Computed properties of Au3Ag2In (P2/m)

The starting structure is a calculated one from the Alexandria database (agm005630349).

Method
Our DFT code relaxed the cell in r2SCAN, with our DFT code's soft PAW datasets, plane waves to 500 eV, Gaussian smearing of 0.1 eV. A copy was also relaxed with PBEsol (our DFT code).

Computing times, on virtual CPUs of a shared AMD EPYC server
Method | k-points | One run
r2SCAN (our DFT code) | 7×4×5 | 1.8 min on 1 CPU
r2SCAN (VASP) | 7×4×5 | not given
PBEsol (our DFT code) | 7×4×5 | 72 s on 1 CPU
TM (VASP) | 7×4×5 | not given
r2SCAN (our DFT code, second run) | 7×4×5 | 63 s on 1 CPU
HSE06 (our DFT code) | 7×4×5 | 66 s on 8 CPUs
One run is the wall time to compute the 12-atom cell from scratch, at fixed geometry with those k-points, plus any analysis of its bands, orbitals and charges, which differs between methods.

The density of states is a broadened average over interpolated bands, and can be 20% or more from the value at the Fermi level itself.

Structure
The crystal is monoclinic (P2/m). Its primitive cell in POSCAR format:
Au3Ag2In
1.0
4.2975 0 -0.1501
0 7.776 0
-2.1371 0 6.5818
Ag In Au
4 2 6
Direct
0 0 0
0 0.5 0
0.3316 0 0.6632
0.6684 0 0.3368
0.3408 0.5 0.6841
0.6592 0.5 0.3159
0.5 0.2411 0
0.5 0.7589 0
0.168 0.2504 0.3343
0.832 0.7496 0.6657
0.832 0.2504 0.6657
0.168 0.7496 0.3343

Properties
Property | Method and value
Formation energy (eV/atom) | r2SCAN gives −0.108, PBEsol gives −0.095
Volume per atom (Å³) | r2SCAN gives 18.12, PBEsol gives 17.55
Bulk modulus (GPa) | PBEsol gives 131
Density of states within 0.4 eV of E_F (states/eV per atom) | r2SCAN gives 0.28, PBEsol gives 0.30
Highest phonon at Γ (cm⁻¹) | PBEsol gives 156

It has no band gap in r2SCAN. It has none in HSE06 either.

Stability
At 0 K, PBEsol finds no imaginary vibration at the zone centre. The machine-learned potential PET-OMAD-S relaxes the crystal into a higher symmetry, or very nearly so.